Relaxed structures from a DFT study of interstitial Ru in AlSb (F-43m)

They can include metastable forms and reference structures, such as a clean host or a free molecule. Learned potentials proposed many of the starting structures, and made any amorphous part.

A periodic cell (Al64RuSb64, atomic moments summing to 1.7 μB), relaxed in r2SCAN+rVV10:
129
Lattice="-12.3163 0 12.3163 0 12.3163 12.3163 -12.3163 12.3163 0" pbc="T T T"
Al -3.076 3.081 0.005
Al -6.153 6.152 0.004
Al -3.077 0.014 3.077
Al -6.161 3.09 3.081
Al -0.003 3.08 3.075
Al -9.244 6.166 3.082
Al -6.163 9.242 3.08
Al -9.244 12.314 3.082
Sb -4.617 4.628 4.62
Sb -7.702 7.705 4.622
Sb -10.786 10.776 4.622
Sb -13.857 13.865 4.623
Al -6.15 0.012 6.148
Al -9.239 3.09 6.159
Al -3.078 3.09 6.162
Al -6.156 6.169 6.159
Al -9.241 9.244 6.164
Al -12.325 12.315 6.161
Al -6.155 12.311 6.163
Al -9.245 15.387 6.15
Sb -7.698 4.63 7.697
Sb -10.786 7.699 7.694
Sb -4.607 7.699 7.7
Sb -13.87 10.775 7.694
Sb -7.694 10.775 7.708
Sb -16.935 13.866 7.697
Sb -10.78 13.85 7.699
Sb -13.845 16.938 7.7
Al -9.247 0.012 9.245
Al -12.317 3.09 9.235
Al -6.158 3.089 9.236
Al -9.238 6.168 9.236
Al -12.328 9.236 9.233
Al -6.147 9.238 9.24
Al -15.407 12.314 9.237
Al -9.239 12.315 9.24
Al -12.312 15.393 9.243
Al -6.149 15.386 9.248
Al -15.383 18.478 9.24
Sb -10.776 4.628 10.775
Sb -13.869 7.695 10.77
Sb -7.693 7.703 10.776
Sb -16.957 10.765 10.762
Sb -10.781 10.77 10.773
Sb -4.606 10.778 10.779
Sb -13.857 13.847 10.776
Sb -7.697 13.848 10.782
Sb -20.013 13.865 10.774
Sb -16.926 16.937 10.776
Sb -10.762 16.938 10.768
Sb -13.843 20.015 10.782
Al -12.317 0.015 12.322
Al -9.234 3.089 12.314
Al -12.319 6.166 12.311
Al -6.151 6.163 12.313
Al -15.408 9.237 12.309
Al -9.232 9.242 12.316
Al -18.482 12.312 12.311
Al -12.318 12.309 12.318
Al -6.15 12.315 12.317
Al -15.398 15.385 12.316
Al -9.235 15.394 12.318
Al -12.311 18.463 12.316
Al -15.385 21.555 12.318
Al -9.255 21.561 12.318
Sb -13.855 4.627 13.856
Sb -16.938 7.7 13.861
Sb -10.774 7.7 13.85
Sb -20.024 10.777 13.855
Sb -13.855 10.763 13.854
Sb -7.687 10.776 13.857
Sb -16.939 13.846 13.857
Sb -10.773 13.846 13.854
Sb -23.087 13.866 13.857
Sb -4.622 13.866 13.858
Sb -20.006 16.939 13.852
Sb -13.855 16.921 13.854
Sb -7.704 16.942 13.86
Sb -16.924 20.014 13.854
Sb -10.789 20.017 13.858
Sb -13.856 23.105 13.857
Al -15.392 6.166 15.401
Al -9.242 6.15 15.39
Al -12.304 9.238 15.401
Al -15.392 12.309 15.392
Al -9.23 12.312 15.4
Al -18.478 15.39 15.396
Al -12.313 15.386 15.394
Al -15.398 18.462 15.394
Al -18.457 21.559 15.394
Al -12.326 21.556 15.398
Sb -13.842 7.697 16.94
Sb -16.93 10.773 16.937
Sb -10.756 10.766 16.949
Sb -20.014 13.845 16.937
Sb -13.855 13.849 16.934
Sb -7.699 13.866 16.935
Sb -23.089 16.928 16.928
Sb -16.949 16.937 16.94
Sb -10.785 16.938 16.933
Sb -20.009 20.013 16.913
Sb -13.868 20.013 16.931
Sb -16.934 23.108 16.927
Al -15.384 9.238 18.478
Al -12.305 12.315 18.473
Al -15.4 15.392 18.469
Al -24.617 18.465 18.469
Al -18.493 18.48 18.484
Al -12.327 18.476 18.473
Al -21.53 21.538 18.493
Al -15.407 21.564 18.458
Sb -13.842 10.777 20.017
Sb -16.929 13.85 20.017
Sb -10.778 13.867 20.014
Sb -20.012 16.909 20.015
Sb -13.866 16.935 20.011
Sb -23.103 20.016 20.023
Ru -20.014 20.032 20.02
Sb -16.925 20.012 20.003
Sb -20.015 23.124 20.013
Al -21.534 18.483 21.543
Al -18.498 21.538 21.534
Al -15.385 12.316 21.555
Al -15.41 18.462 21.558
Al -24.622 21.566 21.57
Sb -13.852 13.866 23.093
Sb -16.938 16.929 23.101
Sb -20.02 20.015 23.115
Sb -23.095 23.109 23.101

A periodic cell (Al64RuSb64, charge -2), relaxed in r2SCAN+rVV10:
129
Lattice="-12.3163 0 12.3163 0 12.3163 12.3163 -12.3163 12.3163 0" pbc="T T T"
Al -9.212 9.234 0.043
Al -9.227 6.157 3.073
Al -12.319 9.235 3.099
Al -15.366 12.312 3.052
Sb -4.607 4.612 4.609
Sb -7.684 7.701 4.613
Sb -10.773 10.794 4.627
Sb -13.843 13.853 4.61
Al -12.313 18.399 6.095
Al -9.223 3.072 6.151
Al -6.145 6.155 6.151
Al -9.228 9.245 6.156
Al -12.316 12.322 6.18
Al -15.389 15.389 6.156
Sb -7.686 4.618 7.695
Sb -10.77 7.697 7.689
Sb -4.607 7.7 7.691
Sb -13.868 10.776 7.697
Sb -7.689 10.789 7.697
Sb -16.92 13.847 7.684
Sb -10.775 13.872 7.704
Sb -13.851 16.923 7.689
Al -9.217 0.051 9.22
Al -12.325 3.109 9.222
Al -9.229 6.163 9.237
Al -12.322 9.234 9.231
Al -6.15 9.243 9.235
Al -0.038 9.234 9.219
Al -9.241 12.322 9.243
Al -18.459 15.389 9.231
Al -15.383 18.473 9.233
Al -15.412 12.303 9.259
Al -12.296 15.425 9.264
Sb -10.777 4.634 10.781
Sb -13.869 7.7 10.771
Sb -7.683 7.699 10.78
Sb -16.995 10.787 10.777
Sb -10.777 10.767 10.78
Sb -4.623 10.796 10.779
Sb -20.009 13.881 10.793
Sb -13.845 13.854 10.771
Sb -7.703 13.872 10.778
Sb -16.918 16.929 10.774
Sb -10.787 17.012 10.789
Sb -13.871 20.025 10.79
Al -15.366 3.06 12.304
Al -9.218 3.108 12.328
Al -12.315 6.184 12.315
Al -9.231 9.235 12.326
Al -3.096 9.236 12.323
Al -15.424 9.256 12.293
Al -18.464 12.348 12.341
Al -12.319 12.311 12.324
Al -6.179 12.322 12.32
Al -15.379 15.388 12.328
Al -9.263 15.424 12.298
Al -6.092 18.397 12.314
Al -18.461 18.47 12.325
Al -12.347 18.483 12.351
Sb -13.843 4.617 13.846
Sb -16.924 7.682 13.847
Sb -23.074 13.84 13.831
Sb -4.607 13.853 13.845
Sb -13.825 23.089 13.829
Sb -10.772 7.701 13.871
Sb -20.009 10.806 13.881
Sb -13.857 10.758 13.854
Sb -7.696 10.776 13.872
Sb -16.938 13.887 13.884
Sb -10.766 13.853 13.852
Sb -19.976 16.919 13.875
Sb -13.882 16.948 13.887
Sb -7.688 16.922 13.852
Sb -16.906 19.987 13.869
Sb -10.784 20.023 13.876
Al -15.387 6.16 15.389
Al -18.459 9.239 15.384
Al -12.296 9.257 15.423
Al -21.531 12.344 15.42
Al -15.381 12.329 15.383
Al -9.257 12.301 15.42
Al -24.618 15.377 15.369
Al -12.323 15.388 15.385
Al -6.155 15.389 15.391
Al -21.523 18.474 15.387
Al -18.465 21.526 15.382
Al -18.354 15.5 15.491
Al -15.488 18.37 15.494
Sb -13.845 7.682 16.926
Sb -16.918 10.777 16.927
Sb -7.68 13.846 16.925
Sb -19.97 13.886 16.918
Sb -13.881 13.886 16.941
Sb -23.056 16.897 16.897
Sb -10.766 16.927 16.926
Sb -20.024 20.032 16.891
Sb -13.863 19.986 16.911
Sb -16.889 23.061 16.891
Sb -10.78 10.786 16.997
Sb -17.154 17.164 17.159
Al -15.487 15.499 18.358
Al -18.401 24.623 18.407
Al -15.377 9.237 18.466
Al -18.462 12.328 18.466
Al -12.339 12.348 18.47
Al -21.525 15.385 18.474
Al -12.318 18.47 18.466
Al -21.53 21.536 18.505
Al -15.379 21.526 18.466
Al -19.451 19.444 19.451
Sb -13.876 10.805 20.016
Sb -16.914 13.885 19.975
Sb -10.79 13.882 20.014
Sb -20.039 16.891 20.041
Sb -13.872 16.92 19.978
Sb -23.253 19.99 19.956
Sb -16.89 20.029 20.021
Sb -19.976 23.249 19.972
Ru -20.84 20.823 20.842
Al -15.416 12.344 21.536
Al -18.472 15.384 21.527
Al -21.539 18.516 21.545
Al -15.386 18.473 21.523
Al -18.503 21.535 21.526
Sb -23.034 23.049 23.039
Sb -13.826 13.839 23.078
Sb -16.894 16.895 23.057
Sb -19.95 19.993 23.255
Al -24.581 24.597 24.587

A periodic cell (Al64RuSb64, charge -1, atomic moments summing to 0.9 μB), relaxed in r2SCAN+rVV10:
129
Lattice="-12.3163 0 12.3163 0 12.3163 12.3163 -12.3163 12.3163 0" pbc="T T T"
Al -6.157 3.163 3.03
Al -3.079 0.04 3.08
Al -9.246 6.193 3.054
Sb -4.608 4.661 4.61
Sb -7.7 7.718 4.607
Sb -10.791 10.776 4.605
Sb -13.85 13.885 4.625
Al -6.089 0.244 6.09
Al -9.249 3.138 6.147
Al -9.261 15.338 6.136
Al -3.028 3.163 6.159
Al -12.344 6.193 6.151
Al -6.154 6.189 6.155
Al -9.245 9.247 6.152
Al -12.348 12.294 6.156
Al -6.152 12.305 6.155
Sb -7.698 4.657 7.699
Sb -10.791 7.718 7.696
Sb -4.603 7.717 7.699
Sb -13.9 10.764 7.694
Sb -7.697 10.772 7.702
Sb -10.803 13.821 7.694
Sb -16.863 13.964 7.716
Sb -13.803 16.995 7.705
Al -6.146 3.138 9.249
Al -12.368 3.163 9.238
Al -9.242 6.19 9.243
Al -3.051 6.194 9.247
Al -12.34 9.248 9.239
Al -6.148 9.245 9.246
Al -9.243 12.307 9.244
Al -12.345 15.36 9.235
Al -9.239 18.342 9.242
Al -9.306 0.243 9.306
Al -15.466 12.271 9.252
Al -6.133 15.339 9.26
Sb -17.083 10.652 10.631
Sb -10.787 4.66 10.787
Sb -13.885 7.717 10.777
Sb -7.695 7.718 10.791
Sb -10.787 10.775 10.787
Sb -4.603 10.776 10.792
Sb -13.894 13.82 10.77
Sb -7.693 13.823 10.802
Sb -19.996 13.965 10.848
Sb -10.797 16.863 10.798
Sb -16.917 16.982 10.795
Sb -13.818 20.041 10.784
Al -18.462 12.272 12.247
Al -12.316 0.041 12.316
Al -15.401 3.107 12.312
Al -12.327 6.201 12.325
Al -6.149 6.193 12.344
Al -9.238 9.249 12.339
Al -15.449 9.29 12.265
Al -12.329 12.319 12.328
Al -6.156 12.295 12.346
Al -15.401 15.389 12.312
Al -9.234 15.36 12.345
Al -12.311 18.456 12.312
Al -15.377 21.558 12.331
Al -9.238 3.163 12.367
Sb -16.935 7.715 13.83
Sb -20.018 10.766 13.816
Sb -16.943 13.82 13.819
Sb -7.706 16.993 13.805
Sb -10.785 20.041 13.822
Sb -13.855 4.641 13.857
Sb -10.777 7.715 13.881
Sb -13.856 10.761 13.857
Sb -7.693 10.766 13.898
Sb -10.771 13.819 13.893
Sb -23.087 13.884 13.862
Sb -4.625 13.885 13.85
Sb -13.855 16.922 13.855
Sb -20.007 16.994 13.908
Sb -16.924 20.041 13.89
Sb -13.855 23.131 13.856
Al -12.31 3.107 15.401
Al -15.385 6.201 15.387
Al -18.473 9.248 15.374
Al -12.264 9.288 15.447
Al -21.556 12.296 15.367
Al -15.384 12.319 15.384
Al -18.478 15.36 15.368
Al -12.311 15.39 15.401
Al -15.399 18.456 15.4
Al -12.333 21.558 15.381
Al -9.25 12.273 15.465
Al -21.545 18.528 15.456
Al -18.465 21.563 15.461
Sb -13.827 7.715 16.936
Sb -16.925 10.774 16.926
Sb -20.017 13.821 16.912
Sb -13.818 13.82 16.941
Sb -7.716 13.965 16.864
Sb -23.078 16.944 16.947
Sb -16.914 16.863 16.914
Sb -10.795 16.982 16.919
Sb -13.892 20.042 16.928
Sb -19.971 20.001 17.012
Sb -16.952 23.17 16.952
Sb -10.63 10.653 17.079
Al -15.37 9.249 18.474
Al -12.246 12.272 18.461
Al -15.367 15.36 18.476
Al -18.473 18.342 18.47
Al -24.568 18.526 18.483
Al -15.468 21.562 18.469
Al -21.21 21.58 18.812
Sb -13.811 10.765 20.02
Sb -16.908 13.821 20.019
Sb -10.848 13.964 19.996
Sb -20.014 16.779 20.014
Sb -13.909 16.993 20.007
Ru -20.014 19.688 20.015
Sb -17.019 20 19.975
Sb -20.014 23.594 20.013
Sb -23.009 20.001 20.054
Al -18.82 21.58 21.214
Al -15.459 18.527 21.545
Al -15.364 12.295 21.557
Al -24.56 21.563 21.56
Sb -20.056 20.001 23.017
Sb -13.862 13.885 23.088
Sb -16.947 16.945 23.081
Sb -23.075 23.171 23.077
Al -18.483 18.526 24.573
Al -21.561 21.564 24.566

A periodic cell (Al64RuSb64, charge +1, atomic moments summing to 0.9 μB), relaxed in r2SCAN+rVV10:
129
Lattice="-12.3163 0 12.3163 0 12.3163 12.3163 -12.3163 12.3163 0" pbc="T T T"
Al -3.07 3.083 0.01
Al -3.069 0.038 3.069
Al -6.154 3.125 3.062
Al -9.239 6.188 3.072
Al -9.244 12.304 3.065
Sb -4.613 4.646 4.617
Sb -7.696 7.715 4.615
Sb -10.788 10.778 4.613
Sb -13.854 13.876 4.626
Al -6.133 0.093 6.133
Al -9.256 15.343 6.137
Al -9.243 3.129 6.153
Al -3.057 3.126 6.156
Al -12.33 6.188 6.16
Al -6.154 6.183 6.157
Al -9.243 9.246 6.153
Al -12.335 12.306 6.153
Al -6.153 12.3 6.157
Sb -7.697 4.652 7.698
Sb -10.782 7.714 7.697
Sb -4.61 7.713 7.698
Sb -13.883 10.77 7.7
Sb -7.695 10.769 7.697
Sb -10.789 13.831 7.702
Sb -16.917 13.914 7.705
Sb -13.823 16.976 7.702
Al -12.336 3.126 9.24
Al -6.151 3.129 9.242
Al -9.24 6.183 9.239
Al -3.064 6.187 9.238
Al -12.328 9.242 9.235
Al -6.15 9.245 9.242
Al -18.515 9.32 9.203
Al -15.403 12.337 9.229
Al -9.239 12.299 9.239
Al -12.316 15.393 9.229
Al -9.214 18.411 9.221
Al -9.262 0.093 9.262
Al -6.136 15.343 9.258
Sb -10.78 4.646 10.779
Sb -13.878 7.709 10.771
Sb -7.697 7.715 10.78
Sb -16.946 10.792 10.766
Sb -10.791 10.776 10.784
Sb -4.606 10.778 10.783
Sb -7.702 13.831 10.79
Sb -20.005 13.913 10.791
Sb -13.861 13.868 10.775
Sb -10.773 16.923 10.777
Sb -16.923 16.974 10.785
Sb -13.829 20.033 10.775
Al -12.326 0.04 12.328
Al -9.239 3.124 12.333
Al -12.321 6.178 12.318
Al -6.156 6.188 12.324
Al -9.238 9.246 12.322
Al -15.399 9.259 12.313
Al -18.483 12.338 12.309
Al -12.316 12.334 12.316
Al -6.15 12.304 12.331
Al -15.396 15.413 12.313
Al -9.226 15.393 12.321
Al -12.308 18.478 12.312
Al -15.382 21.565 12.323
Sb -16.938 7.712 13.84
Sb -20.009 10.773 13.833
Sb -16.932 13.867 13.846
Sb -7.703 16.976 13.834
Sb -10.776 20.034 13.837
Sb -13.854 4.636 13.856
Sb -10.772 7.712 13.872
Sb -13.855 10.796 13.855
Sb -7.701 10.773 13.879
Sb -23.082 13.876 13.858
Sb -10.776 13.868 13.862
Sb -4.627 13.875 13.855
Sb -13.854 16.947 13.854
Sb -20.007 16.975 13.878
Sb -16.934 20.034 13.874
Sb -13.855 23.117 13.856
Al -12.324 3.083 15.386
Al -15.389 6.177 15.393
Al -18.473 9.246 15.39
Al -12.312 9.259 15.397
Al -15.394 12.333 15.395
Al -9.229 12.338 15.402
Al -18.482 15.392 15.388
Al -12.314 15.414 15.397
Al -21.569 18.48 15.432
Al -15.4 18.477 15.397
Al -18.452 21.586 15.43
Al -12.327 21.564 15.389
Sb -13.833 7.71 16.941
Sb -16.92 10.777 16.928
Sb -10.765 10.793 16.944
Sb -20.006 13.831 16.921
Sb -13.847 13.867 16.933
Sb -7.706 13.914 16.92
Sb -23.087 16.912 16.934
Sb -16.936 16.922 16.932
Sb -10.789 16.974 16.927
Sb -13.88 20.031 16.936
Sb -16.935 23.155 16.933
Sb -20.002 20.026 16.996
Al -15.382 9.243 18.476
Al -9.197 9.321 18.509
Al -12.306 12.338 18.482
Al -15.391 15.393 18.479
Al -18.495 18.411 18.489
Al -24.583 18.481 18.457
Al -15.438 21.584 18.453
Sb -13.827 10.771 20.011
Sb -16.918 13.833 20.008
Sb -10.793 13.915 20.007
Sb -20.012 16.851 20.013
Sb -13.886 16.974 20.01
Sb -23.019 20.026 20.027
Sb -17.007 20.025 20.002
Ru -20.013 20.067 20.015
Sb -20.014 23.229 20.014
Al -15.375 12.305 21.558
Al -15.444 18.479 21.571
Al -24.588 21.586 21.574
Sb -20.026 20.025 23.033
Sb -13.857 13.876 23.085
Sb -16.939 16.912 23.095
Sb -23.093 23.157 23.096
Al -18.456 18.481 24.596
Al -21.574 21.587 24.597

A periodic cell (Al27RuSb27, charge -2), relaxed in r2SCAN+rVV10:
55
Lattice="9.2372 0 -9.2372 0 9.2372 -9.2372 9.2372 9.2372 0" pbc="T T T"
Al 12.348 12.411 -18.366
Al 18.365 18.29 -18.346
Al 15.694 15.684 -18.167
Sb 10.764 10.736 -17.005
Sb 13.95 14.002 -16.908
Sb 16.867 17.541 -16.339
Al 18.331 15.49 -15.585
Al 9.164 12.184 -15.448
Al 15.384 12.351 -15.379
Sb 10.765 13.726 -13.965
Sb 10.737 7.622 -13.892
Sb 13.879 10.706 -13.892
Sb 16.946 13.925 -13.895
Sb 7.56 10.864 -13.751
Sb 13.606 16.937 -13.666
Al 9.172 9.184 -12.413
Al 12.322 12.245 -12.373
Al 9.299 15.294 -12.41
Al 15.373 15.402 -12.352
Al 9.171 3.144 -12.263
Al 12.338 6.264 -12.233
Al 15.409 9.234 -12.249
Al 6.168 12.485 -12.149
Sb 10.769 10.675 -10.876
Sb 13.931 13.748 -10.851
Sb 7.651 7.707 -10.78
Sb 10.786 4.659 -10.738
Sb 16.99 10.729 -10.706
Sb 4.59 10.854 -10.71
Sb 7.817 13.994 -10.662
Sb 10.729 16.764 -10.726
Sb 13.951 7.694 -10.629
Al 9.279 12.239 -9.335
Al 12.439 15.309 -9.325
Al 9.201 6.169 -9.225
Al 12.295 9.232 -9.237
Al 6.136 9.265 -9.216
Al 15.402 12.251 -9.213
Ru 8.851 15.864 -8.768
Sb 10.723 13.922 -7.889
Sb 7.667 4.606 -7.684
Sb 4.607 7.675 -7.714
Sb 10.733 7.722 -7.673
Sb 7.699 10.82 -7.703
Sb 13.648 10.932 -7.673
Al 12.274 6.145 -6.152
Al 3.024 9.198 -6.178
Al 2.922 3.277 -6.12
Al 6.149 6.173 -6.127
Al 9.206 9.278 -6.124
Al 5.704 0.22 -5.895
Sb 4.593 4.682 -4.552
Sb 7.714 7.694 -4.581
Sb 10.716 10.853 -4.57
Al 2.896 0.074 -2.882

A periodic cell (Al27RuSb27, charge -2), relaxed in r2SCAN+rVV10:
55
Lattice="9.2372 0 -9.2372 0 9.2372 -9.2372 9.2372 9.2372 0" pbc="T T T"
Sb 13.937 13.908 -17.307
Sb 10.797 10.841 -16.976
Sb 17.012 16.881 -17.008
Al 12.399 9.449 -15.358
Al 12.441 15.043 -15.446
Al 15.392 18.25 -15.397
Al 15.029 13.109 -15.029
Sb 10.879 7.815 -13.881
Sb 7.658 10.663 -13.902
Sb 17.317 13.88 -13.938
Sb 10.628 13.847 -13.832
Sb 13.843 16.717 -13.849
Sb 13.75 11.096 -13.749
Ru 13.41 13.96 -13.418
Al 15.442 15.024 -12.466
Al 15.364 9.459 -12.395
Al 6.164 12.253 -12.351
Al 12.38 18.342 -12.369
Al 9.177 9.149 -12.298
Al 12.068 12.357 -12.072
Sb 7.596 7.541 -10.86
Sb 13.882 7.826 -10.879
Sb 7.742 13.814 -10.855
Sb 10.82 4.647 -10.812
Sb 4.652 10.667 -10.829
Sb 16.99 10.838 -10.79
Sb 10.793 16.905 -10.787
Sb 10.626 10.677 -10.639
Sb 13.838 13.842 -10.638
Al 3.127 6.205 -9.184
Al 9.234 6.162 -9.248
Al 6.277 9.232 -9.213
Al 12.286 9.156 -9.185
Al 15.394 12.275 -9.199
Al 9.117 12.275 -9.118
Sb 7.678 4.618 -7.684
Sb 13.898 10.661 -7.666
Sb 10.857 13.808 -7.746
Sb 10.838 7.55 -7.611
Sb 4.63 7.797 -7.648
Sb 7.52 10.892 -7.516
Al 9.214 9.239 -6.268
Al 9.193 3.042 -6.156
Al 0.229 6.226 -6.24
Al 6.153 6.191 -6.15
Al 12.356 12.252 -6.165
Sb 4.633 4.6 -4.633
Sb 7.649 7.802 -4.627
Sb 10.844 10.661 -4.649
Al 0.151 3.021 -3.116
Al 3.122 6.193 -3.115
Al 9.183 6.214 -3.119
Al 6.24 6.238 -0.23
Al 3.123 3.03 -0.131
Al 0.046 0.017 -0.034

A periodic cell (Al27RuSb27, charge -1, atomic moments summing to 0.7 μB), relaxed in r2SCAN+rVV10:
55
Lattice="9.2372 0 -9.2372 0 9.2372 -9.2372 9.2372 9.2372 0" pbc="T T T"
Al 15.31 15.332 -18.425
Al 18.355 18.368 -18.332
Sb 10.726 10.744 -16.94
Sb 13.769 13.807 -16.88
Sb 16.814 16.845 -16.816
Al 12.301 9.235 -15.401
Sb 10.76 7.681 -13.865
Sb 7.672 10.773 -13.861
Sb 13.839 10.755 -13.837
Sb 16.995 13.75 -13.816
Sb 10.73 13.868 -13.83
Sb 13.791 16.953 -13.78
Al 15.438 15.387 -12.371
Al 9.222 9.23 -12.321
Al 12.303 12.323 -12.323
Al 15.225 9.131 -12.234
Al 9.133 15.298 -12.241
Sb 10.7 4.505 -10.851
Sb 7.706 7.687 -10.772
Sb 16.965 10.566 -10.838
Sb 4.582 10.734 -10.773
Sb 10.76 10.782 -10.781
Sb 13.882 13.875 -10.826
Sb 10.587 16.981 -10.801
Sb 13.704 7.603 -10.701
Sb 7.596 13.769 -10.725
Al 6.299 3.098 -9.38
Al 3.102 6.292 -9.371
Al 9.308 6.163 -9.259
Al 12.247 9.237 -9.185
Al 6.192 9.27 -9.231
Al 9.22 12.293 -9.217
Sb 10.77 13.993 -7.853
Sb 13.978 10.794 -7.848
Sb 7.738 4.647 -7.728
Sb 4.635 7.73 -7.713
Sb 10.701 7.756 -7.614
Sb 7.732 10.761 -7.641
Al 3.359 3.402 -6.5
Al 9.224 3.078 -6.158
Al 6.285 6.289 -6.173
Al 12.274 6.192 -6.126
Al 15.307 9.237 -6.107
Al 6.157 12.3 -6.143
Al 9.224 15.339 -6.133
Al 9.329 9.424 -5.956
Sb 11.293 11.034 -4.959
Sb 4.731 4.737 -4.652
Sb 7.73 7.773 -4.453
Ru 9.702 9.642 -3.513
Al 9.359 12.044 -3.241
Al 6.088 3.033 -3.092
Al 3.016 6.081 -3.098
Al 12.175 9.341 -3.115
Al 3.035 3.047 -0.021

A periodic cell (Al27RuSb27, charge -1, atomic moments summing to 0.7 μB), relaxed in r2SCAN+rVV10:
55
Lattice="9.2372 0 -9.2372 0 9.2372 -9.2372 9.2372 9.2372 0" pbc="T T T"
Sb 13.928 13.911 -17.287
Sb 10.792 10.833 -16.978
Sb 17.002 16.88 -16.996
Al 12.459 15.111 -15.46
Al 12.372 9.428 -15.359
Al 15.398 18.279 -15.4
Al 15.056 13.046 -15.05
Sb 10.864 7.795 -13.875
Sb 7.667 10.668 -13.89
Sb 17.302 13.891 -13.93
Sb 13.761 11.065 -13.756
Sb 10.668 13.81 -13.829
Sb 13.83 16.743 -13.834
Ru 13.409 13.898 -13.417
Al 15.454 15.085 -12.482
Al 15.365 9.434 -12.366
Al 6.17 12.266 -12.355
Al 9.161 9.126 -12.301
Al 12.359 18.381 -12.349
Al 12.046 12.304 -12.052
Sb 13.879 7.8 -10.863
Sb 7.769 13.823 -10.878
Sb 10.821 4.645 -10.816
Sb 7.589 7.546 -10.822
Sb 4.66 10.69 -10.825
Sb 16.989 10.833 -10.789
Sb 10.787 16.922 -10.784
Sb 13.825 13.801 -10.675
Sb 10.607 10.628 -10.619
Al 6.172 3.031 -9.197
Al 9.237 6.143 -9.249
Al 3.148 6.231 -9.214
Al 12.293 9.134 -9.17
Al 6.266 9.258 -9.2
Al 9.134 12.298 -9.134
Sb 10.882 13.819 -7.773
Sb 7.678 4.621 -7.682
Sb 13.89 10.666 -7.673
Sb 10.802 7.558 -7.604
Sb 4.633 7.804 -7.648
Sb 7.526 10.925 -7.524
Al 0.229 6.219 -6.256
Al 9.198 9.263 -6.257
Al 9.191 3.033 -6.172
Al 6.151 6.194 -6.151
Al 12.361 12.264 -6.173
Sb 10.839 10.683 -4.66
Sb 4.637 4.603 -4.637
Sb 7.647 7.806 -4.632
Al 0.142 3.021 -3.108
Al 3.123 6.185 -3.118
Al 9.212 6.236 -3.142
Al 6.257 6.226 -0.223
Al 3.112 3.03 -0.123
Al 0.03 0.017 -0.022

A periodic cell (Al64RuSb64, charge +1, atomic moments summing to 0.9 μB), relaxed in r2SCAN+rVV10:
129
Lattice="-12.3163 0 12.3163 0 12.3163 12.3163 -12.3163 12.3163 0" pbc="T T T"
Al -3.057 6.09 3.061
Al -9.23 6.181 3.082
Al -12.319 9.24 3.087
Al -9.227 12.3 3.087
Al -12.296 15.34 3.1
Sb -4.617 4.601 4.614
Sb -7.678 7.712 4.619
Sb -10.774 10.773 4.629
Sb -13.864 13.832 4.631
Al -6.163 0.011 6.158
Al -12.322 6.176 6.167
Al -6.154 6.152 6.15
Al -15.403 9.235 6.171
Al -9.233 9.245 6.169
Al -12.315 12.303 6.173
Al -15.39 15.389 6.163
Al -9.234 15.389 6.175
Sb -7.701 4.621 7.69
Sb -10.783 7.706 7.717
Sb -4.626 7.71 7.679
Sb -13.859 10.766 7.72
Sb -7.705 10.8 7.7
Sb -16.941 13.865 7.704
Sb -10.795 13.87 7.7
Sb -13.865 16.969 7.676
Al -9.241 0.007 9.238
Al -6.164 3.091 9.238
Al -9.246 6.147 9.237
Al -3.086 6.181 9.231
Al -18.476 9.249 9.237
Al -6.178 9.245 9.23
Al -15.39 12.331 9.239
Al -3.093 12.3 9.224
Al -9.236 12.35 9.232
Al -12.321 15.435 9.226
Al -6.173 15.391 9.233
Al -15.415 6.155 9.28
Al -12.302 9.261 9.273
Sb -10.781 4.597 10.776
Sb -13.844 7.696 10.842
Sb -7.73 7.705 10.778
Sb -16.926 10.785 10.785
Sb -10.787 10.831 10.776
Sb -4.634 10.77 10.77
Sb -20.011 13.859 10.775
Sb -13.872 13.901 10.763
Sb -7.704 13.87 10.789
Sb -16.952 16.964 10.769
Sb -10.778 16.959 10.777
Sb -13.861 20.027 10.774
Al -12.337 6.088 12.332
Al -18.432 6.158 12.302
Al -6.177 6.178 12.318
Al -21.545 9.234 12.319
Al -3.09 9.239 12.315
Al -15.366 9.308 12.349
Al -9.286 9.263 12.295
Al -18.471 12.329 12.324
Al -6.18 12.299 12.31
Al -12.304 12.393 12.298
Al -3.102 15.336 12.296
Al -21.553 15.385 12.323
Al -15.408 15.434 12.313
Al -9.225 15.435 12.317
Al -12.319 18.493 12.318
Al -12.316 24.61 12.314
Sb -10.853 7.698 13.842
Sb -16.957 13.903 13.849
Sb -13.857 4.531 13.855
Sb -16.87 7.702 13.878
Ru -13.866 7.758 13.864
Sb -19.992 10.766 13.857
Sb -7.73 10.763 13.856
Sb -13.87 10.893 13.859
Sb -23.083 13.828 13.851
Sb -4.636 13.826 13.86
Sb -10.765 13.9 13.864
Sb -20.049 16.967 13.854
Sb -13.862 16.959 13.857
Sb -7.673 16.969 13.862
Sb -16.95 20.024 13.857
Sb -10.775 20.027 13.86
Sb -13.861 23.085 13.857
Al -9.287 6.157 15.415
Al -6.176 9.235 15.397
Al -18.438 9.269 15.42
Al -12.366 9.306 15.365
Al -9.249 12.328 15.387
Al -15.425 12.399 15.424
Al -18.5 15.432 15.399
Al -12.316 15.432 15.399
Al -6.163 15.387 15.387
Al -15.404 18.49 15.398
Al -15.404 24.611 15.401
Sb -13.879 7.699 16.88
Sb -16.941 10.836 16.943
Sb -10.796 10.784 16.922
Sb -20.024 13.871 16.929
Sb -7.708 13.862 16.932
Sb -23.098 16.904 16.939
Sb -16.945 16.955 16.938
Sb -10.773 16.963 16.942
Sb -20.039 20.016 16.932
Sb -13.863 20.024 16.943
Sb -16.952 23.085 16.946
Sb -13.852 13.905 16.954
Al -12.303 6.157 18.438
Al -15.422 9.266 18.443
Al -9.247 9.25 18.471
Al -12.329 12.33 18.47
Al -18.491 12.353 18.488
Al -15.404 15.435 18.494
Al -9.245 15.403 18.469
Al -18.484 18.481 18.479
Sb -13.86 10.768 19.992
Sb -16.932 13.872 20.019
Sb -10.779 13.86 20.007
Sb -20.02 16.944 20.019
Sb -13.855 16.965 20.043
Sb -23.1 20.018 19.998
Sb -16.936 20.013 20.032
Sb -20.019 23.107 20.012
Al -12.32 9.235 21.544
Al -12.327 15.383 21.549
Al -21.554 18.486 21.554
Sb -13.855 13.825 23.079
Sb -16.935 16.905 23.098
Sb -19.996 20.017 23.1
Sb -23.086 23.083 23.085
